Y6V4Rh13 (Im-3m)

The starting structure is that of Y6Pt13Al4 (Im-3m), with Al replaced by V, and Pt replaced by Rh.

Method
VASP relaxed the atoms and the lattice in PBE, with PBE PAW potentials (V_pv, Y_sv, Rh_pv), a 520 eV cutoff, Gaussian smearing of 0.1 eV and 4×4×4 k-points along the computed cell's own vectors. The spins are collinear and spin–orbit coupling is left out, so no moment has an orbital part. An atom's moment is the part within a sphere round it, so the atoms' moments needn't add up to the cell's. In a test, such moments on V to Ni lay typically 0.2 to 0.4 μB from measured ordered moments. In a test, a search of spin orders like the one below ended with antiparallel spins for three in four known antiferromagnets, and with parallel ones for seven in eight ferromagnets.

Computing times, on virtual CPUs of a shared Intel Xeon server
Method | k-points | Work | Runs | Total CPU time
PBE (VASP) | 4×4×4 | 1 cell of 23 atoms, relaxed | 5 | 21 h
A total includes any relaxation, mostly from another method's geometry, and further runs for band edges, spin states, other properties or references, whose cells and meshes can differ.

The PBE formation energy is against the pure elements, each relaxed by the same method, and has no fitted corrections. In a test on known compounds, such values lay typically 0.05 eV per atom from measured enthalpies, and over 0.18 in one case of ten. It doesn't show whether the crystal is stable against other compounds.

Results
Property | Method and value
Net spin moment of the 23-atom cell | PBE gives 3.56 μB
Formation energy | PBE gives −0.550 eV/atom
Volume | PBE gives 17.89 Å³ per atom

In PBE the state given has parallel spins, and no gap or one of under 0.1 eV. Its spins started with sizes of 2.5 μB on V. The crystal was first relaxed from a start with parallel spins, and two other patterns of signs were then tried at that geometry. The first state is the one given. The nearest other had antiparallel spins that cancel, and lay 36 meV per atom of V above it. An order that wasn't tried may lie lower. The relaxation kept the symmetry of the atoms and their starting spins. Any distortions of under 0.02 Å were then averaged out.

Structure
The crystal is cubic (Im-3m). Its 23-atom cell in extended XYZ format, in Å:
23
Lattice="-4.6852 4.6852 4.6852 4.6852 -4.6852 4.6852 4.6852 4.6852 -4.6852" pbc="T T T"
V 2.343 2.343 2.343
V -2.343 2.343 2.343
V 2.343 2.343 -2.343
V 2.343 -2.343 2.343
Y 2.75 0 0
Y 0 2.75 0
Y 6.621 0 0
Y 0 6.621 0
Y 0 0 2.75
Y 0 0 6.621
Rh 0 3.074 3.074
Rh 1.611 4.685 -1.611
Rh 4.685 1.611 -1.611
Rh 3.074 0 3.074
Rh 4.685 1.611 1.611
Rh 1.611 4.685 1.611
Rh 4.685 -1.611 1.611
Rh -1.611 4.685 1.611
Rh -1.611 1.611 4.685
Rh 3.074 3.074 0
Rh 1.611 1.611 4.685
Rh 1.611 -1.611 4.685
Rh 0 0 0

Spin moments in μB, in the same order of atoms:
PBE: 0.90 0.90 0.90 0.90 0.00 0.00 0.00 0.00 0.00 0.00 −0.07 −0.07 −0.07 −0.07 −0.07 −0.07 −0.07 −0.07 −0.07 −0.07 −0.07 −0.07 0.14